Magnetic moments of Ca3Ir2CrO9 (Cmcm)

The starting structure is that of Ba3Ru2CuO9 (Cmcm), with Cu replaced by Cr, Ba replaced by Ca, and Ru replaced by Ir.

VASP relaxed the atoms and the lattice in PBE+U, with PBE PAW potentials (O, Ca_pv, Cr_pv, Ir), a 520 eV cutoff, Gaussian smearing of 0.05 eV, U = 3.7 eV on Cr d and 5×5×2 k-points along the computed cell's own vectors. r2SCAN was run once at that geometry, with no U, from the same starting spins. Its potential for Cr has the 3p shell in the core. The spins are collinear and spin–orbit coupling is left out, so no moment has an orbital part. An atom's moment is the part within a sphere round it, so the atoms' moments needn't add up to the cell's. In a test, such moments on V to Ni lay typically 0.2 to 0.4 μB from measured ordered moments. In a test, a search of spin orders like the one below ended with antiparallel spins for three in four known antiferromagnets, and with parallel ones for seven in eight ferromagnets.

Computing times, on virtual CPUs of a shared Intel Xeon server
Method | k-points | Work | Runs | Total CPU time
PBE+U (VASP) | 5×5×2 | 1 cell of 30 atoms, relaxed | 5 | 9.8 h
r2SCAN (VASP) | 5×5×2 | 1 cell of 30 atoms, fixed geometry | 1 | 3.4 h
A total includes any relaxation, mostly from another method's geometry, and further runs for band edges, spin states, other properties or references, whose cells and meshes can differ.

A machine-learned potential finds that the relaxed structure, once disturbed, distorts and gains about 56 meV per atom or more. In a metal, r2SCAN tends to overstate moments. The PBE+U formation energy is against the pure elements, each relaxed by the same method but with no U on Cr. It includes the fitted corrections of Wang et al. (2021) that the Materials Project uses: −0.687 eV for each O and −1.999 eV for each Cr. In a test on known compounds, such values lay typically 0.05 eV per atom from measured enthalpies, and over 0.18 in one case of ten. It doesn't show whether the crystal is stable against other compounds.

Property | Method and value
Net spin moment of the 30-atom cell | PBE+U gives 5.31 μB, r2SCAN gives 4.00 μB
Formation energy | PBE+U gives −2.190 eV/atom
Volume | PBE+U gives 12.04 Å³ per atom

In PBE+U the state given has parallel spins, and no gap or one of under 0.1 eV. Its spins started with sizes of 4 μB on Cr and 1 μB on Ir. The crystal was first relaxed from a start with parallel spins, and one other pattern of signs was then tried at that geometry. The first state is the one given. The other had antiparallel spins that cancel, and lay 3 meV per atom of Cr above it. So small a difference leaves the true order open. The relaxation kept the symmetry of the atoms and their starting spins. Any distortions of under 0.02 Å were then averaged out. r2SCAN reached another spin state than PBE+U did.

The crystal is orthorhombic, Cmcm (No. 63), with a = 5.600 Å, b = 9.355 Å, c = 13.793 Å. These and the sites are of the conventional cell, and the computed one has 30 atoms.

Element | Site | Position | Spin moment in PBE+U (μB) | Spin moment in r2SCAN (μB)
O | 16h | 0.2428, 0.0389, 0.1003 | −0.02 | −0.04
O | 8f | 0, 0.2072, 0.5488 | −0.03 | −0.06
O | 4c | 0, 0.4958, 1/4 | −0.02 | −0.03
O | 8g | 0.2571, 0.2588, 1/4 | −0.01 | −0.04
Ca | 8f | 0, 0.3299, 0.1037 | 0.00 | 0.01
Ca | 4c | 0, 0.0087, 3/4 | 0.00 | 0.00
Cr | 4a | 0, 0, 0 | 2.86 | 2.64
Ir | 8f | 0, 0.6579, 0.1586 | −0.06 | −0.15